Relaxed structures: Co2Pt6Ni

Films of Co2Pt6Ni with (010) faces were cut to different thicknesses. Each has the bulk's composition, and bare surfaces. Indices refer to the conventional cell of the ordered crystal (Fmmm). On the tetragonal axes of the simpler crystal in which Co and Ni aren't told apart, (010) is of the type {001}. The in-plane lattice was held at the bulk's, and all atoms relaxed.

The (010) surface of Co2Pt6Ni (Fmmm), 5.6 Å film, spin-polarized, relaxed in r2SCAN:
9
Lattice="6.0805 0 0 -1.2129 3.644 0 0 0 16.5359" pbc="T T F"
Pt 0 0 6.535
Pt 3.663 1.219 6.501
Pt 1.204 2.425 6.501
Co 1.858 0.618 8.268
Ni -0.606 1.822 8.268
Co 3.01 3.026 8.268
Pt 0 0 10.001
Pt 3.663 1.219 10.035
Pt 1.204 2.425 10.035

The (010) surface of Co2Pt6Ni (Fmmm), 5.6 Å film, spin-polarized, relaxed in PBEsol:
9
Lattice="6.0455 0.0005 0 -1.2055 3.622 0 0 0 16.5359" pbc="T T F"
Pt 3.636 1.21 6.535
Pt 1.204 2.412 6.535
Pt 0 0 6.573
Co 1.862 0.62 8.268
Ni -0.603 1.811 8.268
Co 2.978 3.003 8.268
Pt 0 0 9.963
Pt 3.636 1.21 10.001
Pt 1.204 2.412 10.001

The (010) surface of Co2Pt6Ni (Fmmm), 11.2 Å film, spin-polarized, relaxed in r2SCAN:
18
Lattice="6.0805 0 0 -1.2129 3.644 0 0 0 22.1496" pbc="T T F"
Pt 0 0 6.5
Pt 3.657 1.217 6.46
Pt 1.211 2.427 6.46
Co 1.845 0.614 8.197
Ni -0.606 1.822 8.242
Co 3.023 3.03 8.197
Pt 0 0 10.026
Pt 3.647 1.214 10.023
Pt 1.221 2.43 10.023
Pt 1.827 0.608 12.126
Pt -0.606 1.822 12.124
Pt 3.04 3.036 12.126
Ni 0 0 13.907
Co 3.629 1.208 13.953
Co 1.238 2.436 13.953
Pt -0.606 1.822 15.65
Pt 1.817 0.605 15.69
Pt 3.051 3.039 15.69

The (010) surface of Co2Pt6Ni (Fmmm), 11.2 Å film, spin-polarized, relaxed in PBEsol:
18
Lattice="6.0455 0.0005 0 -1.2055 3.622 0 0 0 22.1496" pbc="T T F"
Pt 3.641 1.212 6.534
Pt 1.199 2.411 6.534
Pt 0 0 6.577
Co 1.857 0.618 8.244
Co 2.983 3.005 8.244
Ni -0.603 1.811 8.281
Pt 0 0 10.036
Pt 3.626 1.207 10.036
Pt 1.214 2.416 10.036
Pt 1.816 0.605 12.114
Pt -0.603 1.811 12.113
Pt 3.024 3.018 12.114
Ni 0 0 13.868
Co 3.586 1.194 13.905
Co 1.254 2.429 13.905
Pt 1.802 0.6 15.615
Pt -0.603 1.811 15.573
Pt 3.038 3.023 15.615

The (010) surface of Co2Pt6Ni (Fmmm), 16.8 Å film, spin-polarized, relaxed in r2SCAN:
27
Lattice="6.0805 0 0 -1.2129 3.644 0 0 0 27.7632" pbc="T T F"
Pt 3.659 1.218 6.43
Pt 1.209 2.426 6.43
Pt 0 0 6.469
Co 1.845 0.614 8.165
Ni -0.606 1.822 8.218
Co 3.023 3.03 8.165
Pt 0 0 10.001
Pt 3.647 1.214 9.992
Pt 1.221 2.43 9.992
Pt 1.823 0.607 12.096
Pt -0.606 1.822 12.111
Pt 3.045 3.037 12.096
Ni 0 0 13.882
Co 3.606 1.2 13.882
Co 1.261 2.444 13.882
Pt 1.823 0.607 15.668
Pt -0.606 1.822 15.652
Pt 3.045 3.037 15.668
Pt 0 0 17.762
Pt 3.647 1.214 17.771
Pt 1.221 2.43 17.771
Ni -0.606 1.822 19.546
Co 1.845 0.614 19.599
Co 3.023 3.03 19.599
Pt 0 0 21.294
Pt 3.659 1.218 21.334
Pt 1.209 2.426 21.334

The (010) surface of Co2Pt6Ni (Fmmm), 16.8 Å film, spin-polarized, relaxed in PBEsol:
27
Lattice="6.0455 0.0005 0 -1.2055 3.622 0 0 0 27.7632" pbc="T T F"
Pt 3.641 1.212 6.531
Pt 1.199 2.411 6.531
Pt 0 0 6.575
Co 1.858 0.618 8.244
Co 2.982 3.004 8.244
Ni -0.603 1.811 8.281
Pt 0 0 10.038
Pt 3.628 1.207 10.036
Pt 1.212 2.415 10.036
Pt 1.813 0.604 12.116
Pt -0.603 1.811 12.124
Pt 3.027 3.019 12.116
Ni 0 0 13.882
Co 3.586 1.194 13.882
Co 1.254 2.429 13.882
Pt 1.813 0.604 15.648
Pt -0.603 1.811 15.64
Pt 3.027 3.019 15.648
Pt 0 0 17.725
Pt 3.628 1.207 17.727
Pt 1.212 2.415 17.727
Co 1.858 0.618 19.519
Ni -0.603 1.811 19.482
Co 2.982 3.004 19.519
Pt 0 0 21.188
Pt 3.641 1.212 21.232
Pt 1.199 2.411 21.232

The (010) surface of Co2Pt6Ni (Fmmm), 22.5 Å film, spin-polarized, relaxed in r2SCAN:
36
Lattice="6.0805 0 0 -1.2129 3.644 0 0 0 33.3769" pbc="T T F"
Pt 0 0 6.445
Pt 3.658 1.218 6.407
Pt 1.209 2.426 6.407
Co 1.842 0.613 8.14
Co 3.026 3.031 8.14
Ni -0.606 1.822 8.194
Pt 0 0 9.977
Pt 3.646 1.214 9.966
Pt 1.221 2.43 9.966
Pt 1.823 0.607 12.07
Pt -0.606 1.822 12.084
Pt 3.045 3.037 12.07
Ni 0 0 13.86
Co 3.607 1.201 13.852
Co 1.26 2.443 13.852
Pt 1.822 0.607 15.637
Pt -0.606 1.822 15.629
Pt 3.045 3.037 15.637
Pt 0 0 17.748
Pt 3.652 1.215 17.74
Pt 1.216 2.429 17.74
Co 1.867 0.621 19.525
Ni -0.606 1.822 19.517
Co 3.001 3.023 19.525
Pt 0 0 21.293
Pt 3.652 1.215 21.307
Pt 1.216 2.429 21.307
Pt 1.828 0.608 23.411
Pt -0.606 1.822 23.4
Pt 3.04 3.036 23.411
Ni 0 0 25.183
Co 3.632 1.209 25.237
Co 1.236 2.435 25.237
Pt -0.606 1.822 26.932
Pt 1.816 0.604 26.97
Pt 3.052 3.04 26.97

The (010) surface of Co2Pt6Ni (Fmmm), 22.5 Å film, spin-polarized, relaxed in PBEsol:
36
Lattice="6.0455 0.0005 0 -1.2055 3.622 0 0 0 33.3769" pbc="T T F"
Pt 3.642 1.212 6.531
Pt 1.198 2.41 6.531
Pt 0 0 6.577
Co 1.858 0.618 8.243
Co 2.982 3.004 8.243
Ni -0.603 1.811 8.282
Pt 0 0 10.039
Pt 3.628 1.207 10.037
Pt 1.212 2.415 10.037
Pt 1.813 0.603 12.117
Pt -0.603 1.811 12.124
Pt 3.027 3.019 12.117
Ni 0 0 13.885
Co 3.585 1.193 13.883
Co 1.255 2.429 13.883
Pt 1.812 0.603 15.649
Pt -0.603 1.811 15.642
Pt 3.028 3.019 15.649
Pt 0 0 17.735
Pt 3.631 1.208 17.728
Pt 1.209 2.414 17.728
Co 1.858 0.618 19.494
Ni -0.603 1.811 19.492
Co 2.982 3.004 19.494
Pt 0 0 21.252
Pt 3.63 1.208 21.26
Pt 1.21 2.414 21.26
Pt 1.815 0.604 23.34
Pt -0.603 1.811 23.338
Pt 3.025 3.018 23.34
Ni 0 0 25.095
Co 3.585 1.193 25.134
Co 1.255 2.429 25.134
Pt 1.801 0.599 26.846
Pt -0.603 1.811 26.8
Pt 3.039 3.023 26.846
